Relaxed structures: WMo3Se6Te2

A uniaxial stress strained WMo3Se6Te2 along [1-100]. Positive strain is tensile. The atoms and the rest of the lattice relaxed, so that the only stress is the imposed one.

WMo3Se6Te2 (P3m1), -2% uniaxial strain along [1-100], relaxed in rev-vdW-DF2 (VASP):
{"group": "Cm", "cell": {"a": 5.701, "b": 3.374, "c": 26.695, "beta": 90.01}, "sites": [["Mo", "2a", 0.0003, 0, 0.6272], ["Mo", "2a", 0.3332, 0, 0.3699], ["Mo", "2a", 0.3333, 0, 0.869], ["Se", "2a", 0.3353, 0, 0.0646], ["Se", "2a", 0.3353, 0, 0.5648], ["Se", "2a", 0.3353, 0, 0.1902], ["Se", "2a", 0.3354, 0, 0.6897], ["Se", "2a", 0.4978, 0.5, 0.3081], ["Se", "2a", 0.4978, 0.5, 0.8072], ["Te", "2a", 0.498, 0.5, 0.4415], ["Te", "2a", 0.498, 0.5, 0.9406], ["W", "2a", 0.0002, 0, 0.1273]]}

WMo3Se6Te2 (P3m1), -1% uniaxial strain along [1-100], relaxed in rev-vdW-DF2 (VASP):
{"group": "Cm", "cell": {"a": 5.759, "b": 3.366, "c": 26.647, "beta": 90.01}, "sites": [["Mo", "2a", 0.0003, 0, 0.6272], ["Mo", "2a", 0.3331, 0, 0.869], ["Mo", "2a", 0.3331, 0, 0.3699], ["Se", "2a", 0.3344, 0, 0.0646], ["Se", "2a", 0.3345, 0, 0.5649], ["Se", "2a", 0.3345, 0, 0.1901], ["Se", "2a", 0.3345, 0, 0.6897], ["Se", "2a", 0.4988, 0.5, 0.8072], ["Se", "2a", 0.4988, 0.5, 0.3081], ["Te", "2a", 0.4989, 0.5, 0.9405], ["Te", "2a", 0.4989, 0.5, 0.4414], ["W", "2a", 0.0003, 0, 0.1273]]}

WMo3Se6Te2 (P3m1), +1% uniaxial strain along [1-100], relaxed in rev-vdW-DF2 (VASP):
{"group": "Cm", "cell": {"a": 5.875, "b": 3.352, "c": 26.543, "beta": 90.01}, "sites": [["Mo", "2a", 0.0006, 0, 0.3728], ["Mo", "2a", 0.1657, 0.5, 0.131], ["Mo", "2a", 0.1671, 0.5, 0.63], ["Se", "2a", 0.1675, 0.5, 0.81], ["Se", "2a", 0.1675, 0.5, 0.9353], ["Se", "2a", 0.168, 0.5, 0.3104], ["Se", "2a", 0.1681, 0.5, 0.4351], ["Se", "2a", 0.4982, 0.5, 0.1927], ["Se", "2a", 0.4996, 0.5, 0.6917], ["Te", "2a", 0.4981, 0.5, 0.0597], ["Te", "2a", 0.4995, 0.5, 0.5587], ["W", "2a", 0.0001, 0, 0.8727]]}

WMo3Se6Te2 (P3m1), +2% uniaxial strain along [1-100], relaxed in rev-vdW-DF2 (VASP):
{"group": "Cm", "cell": {"a": 5.934, "b": 3.346, "c": 26.495, "beta": 90.01}, "sites": [["Mo", "2a", 0.0006, 0, 0.6272], ["Mo", "2a", 0.1661, 0.5, 0.869], ["Mo", "2a", 0.1662, 0.5, 0.37], ["Se", "2a", 0.1687, 0.5, 0.565], ["Se", "2a", 0.1688, 0.5, 0.6895], ["Se", "2a", 0.1689, 0.5, 0.0648], ["Se", "2a", 0.169, 0.5, 0.1899], ["Se", "2a", 0.4976, 0.5, 0.8074], ["Se", "2a", 0.4977, 0.5, 0.3084], ["Te", "2a", 0.4978, 0.5, 0.9402], ["Te", "2a", 0.4979, 0.5, 0.4412], ["W", "2a", 0.0008, 0, 0.1273]]}

WMo3Se6Te2 (P3m1), +2% uniaxial strain along [1-100], other dimensions held, relaxed in rev-vdW-DF2 (VASP):
{"group": "Cm", "cell": {"a": 5.934, "b": 3.359, "c": 26.586, "beta": 90.0}, "sites": [["Mo", "2a", 0.0004, 0, 0.3728], ["Mo", "2a", 0.1661, 0.5, 0.131], ["Mo", "2a", 0.1664, 0.5, 0.6299], ["Se", "2a", 0.1683, 0.5, 0.3108], ["Se", "2a", 0.1683, 0.5, 0.4347], ["Se", "2a", 0.1686, 0.5, 0.8103], ["Se", "2a", 0.1686, 0.5, 0.9349], ["Se", "2a", 0.498, 0.5, 0.1924], ["Se", "2a", 0.4983, 0.5, 0.6913], ["Te", "2a", 0.498, 0.5, 0.0601], ["Te", "2a", 0.4982, 0.5, 0.559], ["W", "2a", 0.0007, 0, 0.8727]]}
